Relaxed structures: SnTiPtSe6

The Ti and Pt atoms of SnTiPtSe6 were arranged in different patterns on the sites that they share. All patterns used one cell of 18 atoms with 4 of these sites, and the atoms and the lattice relaxed.

SnTiPtSe6 (P-31c), relaxed in rev-vdW-DF2 (VASP):
{"group": "P-31c", "cell": {"a": 6.464, "c": 11.732}, "sites": [["Pt", "2d", "1/3", "2/3", 0.75], ["Se", "12i", 0.0065, 0.357, 0.8773], ["Sn", "2a", 0, 0, 0.25], ["Ti", "2c", "1/3", "2/3", 0.25]]}

SnTiPtSe6 (P-31m), relaxed in rev-vdW-DF2 (VASP):
{"group": "P-31m", "cell": {"a": 6.504, "c": 11.412}, "sites": [["Pt", "2d", "1/3", "2/3", 0.5], ["Se", "6k", 0, 0.3528, 0.1325], ["Se", "6k", 0, 0.3557, 0.624], ["Sn", "1a", 0, 0, 0], ["Sn", "1b", 0, 0, 0.5], ["Ti", "2c", "1/3", "2/3", 0]]}
